Monoclinic AgAuCl4 from first principles

AgAuCl4 was built from AgAuBr4 (C2/m) by replacing Br by Cl.

VASP relaxed the cell in r2SCAN+D3(BJ), with PBE PAW potentials (Cl, Ag, Au), a 450 eV cutoff, Gaussian smearing of 0.02 eV. That geometry also served for the hybrid HSE06+D3(BJ) (VASP). A copy was also relaxed with rev-vdW-DF2 (VASP).

Computing times, on virtual CPUs of a shared Intel Xeon server
Method | k-points | One run
r2SCAN+D3(BJ) (VASP) | 6×6×4 | not given
rev-vdW-DF2 (VASP) | 6×6×4 | not given
r2SCAN (GPAW) | 6×6×4 | 3.1 min on 6 CPUs
PBE0-1/3 (VASP) | 3×3×2 | not given
HSE06+D3(BJ) (VASP) | 3×3×2 | not given
HSE06+BSE (VASP) | 6×6×4 | not given
One run is the wall time to compute the 6-atom cell from scratch, at fixed geometry with those k-points, plus any analysis of its bands, orbitals and charges, which differs between methods. The time of a method with +BSE in its name includes its semilocal bands and screening, but not the run whose gap it borrows.

A machine-learned potential finds that this structure, once disturbed, distorts and gains at least 17 meV per atom. Optical values are for the mean permittivity over polarisations, from direct transitions, broadened by 0.1 eV or more, and lack excitons, local fields and phonons. They have a k-mesh of their own (10×10×6), which can leave them a few per cent off. For HSE06+D3(BJ) they come from the transitions of r2SCAN+D3(BJ), all moved by the difference between the direct gaps, which can jump by a few tenths of an eV where that gap changes its k-point or its bands. The onset of absorption is not the band gap. In tests on known crystals, it was typically 23% too low in PBEsol and 8% too low in r2SCAN, but 9% too high with the hybrid HSE06.

The crystal is monoclinic (C2/m). Its primitive cell in JSON:
{"lattice_angstrom": [[3.7101, -3.2027, -0.0361], [3.7101, 3.2027, -0.0361], [-3.7005, 0.0, 6.4862]], "species": ["Cl", "Cl", "Cl", "Cl", "Ag", "Au"], "fractional": [[0.2486, 0.2486, 0.4015], [0.7514, 0.7514, 0.5985], [0.2559, 0.2559, 0.8454], [0.7441, 0.7441, 0.1546], [0.0, 0.0, 0.0], [0.0, 0.0, 0.5]]}

Method | Band gap (eV) | Formation energy (eV/atom) | Volume per atom (Å³) | Onset of strong absorption (10 per μm), in eV
r2SCAN+D3(BJ) | 0.67 | −0.505 | 25.55 | 1.04
HSE06+D3(BJ) | 1.70 | n/a | n/a | 2.02
rev-vdW-DF2 | 0.49 | −0.451 | 25.85 | 0.86

In r2SCAN+D3(BJ) the gap is indirect; the valence edge is mainly Ag d and Cl p; the conduction edge is mainly Cl p and Au d. PBE0-1/3 typically makes a semiconductor's gap 1.1 eV too wide. The hybrid PBE0-1/3 in the program VASP disagrees on the band gap, giving 3.04 eV. Excitons were added by the Bethe-Salpeter equation (HSE06+BSE, in VASP), on r2SCAN bands moved rigidly to the gap of HSE06+D3(BJ). In tests, such excitons' binding energies lay 10 to 90% above those of published calculations. The ions are held still. In a polar crystal their screening weakens the real binding, at times severalfold if it is well under 1 eV. HSE06's gap is often 1 to 3 eV too narrow in a wide-gap crystal, and about 1 eV in a thin film, which puts the excitons too low by as much, and an index up to 15% too high. In HSE06+BSE, the lowest direct exciton's binding energy is 0.80 eV, the lowest bright exciton's energy is 1.36 eV and the onset of strong absorption is 1.40 eV. The binding energy counts from the smallest direct gap, and that exciton is dark or weak.

At 0 K, rev-vdW-DF2 finds almost no stiffness against one strain.